Relaxed structures: Ta3Si5

Hydrostatic pressure was applied to Ta3Si5. The atoms and the lattice relaxed at each pressure.

Ta3Si5 (P4/mmm), at 5 GPa, relaxed in r2SCAN (VASP):
{"group": "P4/mmm", "cell": {"a": 3.977, "c": 7.341}, "sites": [["Si", "1a", 0, 0, 0], ["Si", "4i", 0, 0.5, 0.2454], ["Ta", "1b", 0, 0, 0.5], ["Ta", "1c", 0.5, 0.5, 0], ["Ta", "1d", 0.5, 0.5, 0.5]]}

Ta3Si5 (P4/mmm), at 5 GPa, relaxed in PBEsol (GPAW):
{"group": "P4/mmm", "cell": {"a": 3.981, "c": 7.31}, "sites": [["Si", "1a", 0, 0, 0], ["Si", "4i", 0, 0.5, 0.2464], ["Ta", "1b", 0, 0, 0.5], ["Ta", "1c", 0.5, 0.5, 0], ["Ta", "1d", 0.5, 0.5, 0.5]]}

Ta3Si5 (P4/mmm), at 10 GPa, relaxed in r2SCAN (VASP):
{"group": "P4/mmm", "cell": {"a": 3.936, "c": 7.305}, "sites": [["Si", "1a", 0, 0, 0], ["Si", "4i", 0, 0.5, 0.2451], ["Ta", "1b", 0, 0, 0.5], ["Ta", "1c", 0.5, 0.5, 0], ["Ta", "1d", 0.5, 0.5, 0.5]]}

Ta3Si5 (P4/mmm), at 10 GPa, relaxed in PBEsol (GPAW):
{"group": "P4/mmm", "cell": {"a": 3.941, "c": 7.271}, "sites": [["Si", "1a", 0, 0, 0], ["Si", "4i", 0, 0.5, 0.246], ["Ta", "1b", 0, 0, 0.5], ["Ta", "1c", 0.5, 0.5, 0], ["Ta", "1d", 0.5, 0.5, 0.5]]}

Ta3Si5 (P4/mmm), at 15 GPa, relaxed in r2SCAN (VASP):
{"group": "P4/mmm", "cell": {"a": 3.901, "c": 7.269}, "sites": [["Si", "1a", 0, 0, 0], ["Si", "4i", 0, 0.5, 0.2448], ["Ta", "1b", 0, 0, 0.5], ["Ta", "1c", 0.5, 0.5, 0], ["Ta", "1d", 0.5, 0.5, 0.5]]}

Ta3Si5 (P4/mmm), at 15 GPa, relaxed in PBEsol (GPAW):
{"group": "P4/mmm", "cell": {"a": 3.906, "c": 7.235}, "sites": [["Si", "1a", 0, 0, 0], ["Si", "4i", 0, 0.5, 0.2456], ["Ta", "1b", 0, 0, 0.5], ["Ta", "1c", 0.5, 0.5, 0], ["Ta", "1d", 0.5, 0.5, 0.5]]}
